Computed properties of MoPb3S6Se2 (C2/m)

This crystal was modelled from MoSn3S6Se2 (C2/m; itself made from SnS2 by substitution) by replacing Sn by Pb.

Method
We optimised the atoms and lattice with plane-wave r2SCAN in VASP, keeping the symmetry. For comparison we relaxed it with PBEsol (VASP) and the machine-learned potential PET-MAD-S 1.6.

Computing times, on virtual CPUs of a shared Intel Xeon server
Method | k-points | One run
r2SCAN (VASP) | 5×5×5 | not given
r2SCAN (GPAW) | 5×5×5 | 7.9 min on 8 CPUs
PBEsol (VASP) | 5×5×5 | not given
SCAN+rVV10 (VASP) | 5×5×5 | not given
PET-MAD-S 1.6 | n/a | under 1 s on 1 CPU
One run is the wall time to compute the 12-atom cell from scratch, at fixed geometry with those k-points, plus any analysis of its bands, orbitals and charges, which differs between methods.

A machine-learned potential finds that this structure, once disturbed, distorts and gains at least 57 meV per atom. The formation energy's elemental references include the S8 molecule. The density of states is a broadened average over interpolated bands, and can be 20% or more from the value at the Fermi level itself.

Structure
{"space_group": "C2/m (No. 12)", "abc_angstrom": [13.128, 7.802, 7.477], "angles": [90, 123.28, 90], "sites": [["S", "8j", 0.4993, 0.2772, 0.2191], ["S", "4i", 0.2512, 0, 0.7441], ["Se", "4i", 0.2337, 0, 0.2574], ["Mo", "2a", 0, 0, 0], ["Pb", "4e", 0.25, 0.25, 0], ["Pb", "2c", 0, 0, 0.5]]}

Properties
Property | r2SCAN | PBEsol | PET-MAD-S 1.6
Formation energy (eV/atom) | −0.217 | −0.140 | −0.285
Volume per atom (Å³) | 26.68 | 25.53 | 26.91
Bulk modulus (GPa) | n/a | n/a | 28
Density of states within 0.4 eV of E_F (states/eV per atom) | 0.63 | 0.63 | n/a

It has no band gap in r2SCAN, and the states at the Fermi level are mainly S p and Mo d.

Stability
At 0 K, PET-MAD-S 1.6 finds it unstable, with imaginary vibration at the zone centre (down to 34i cm⁻¹).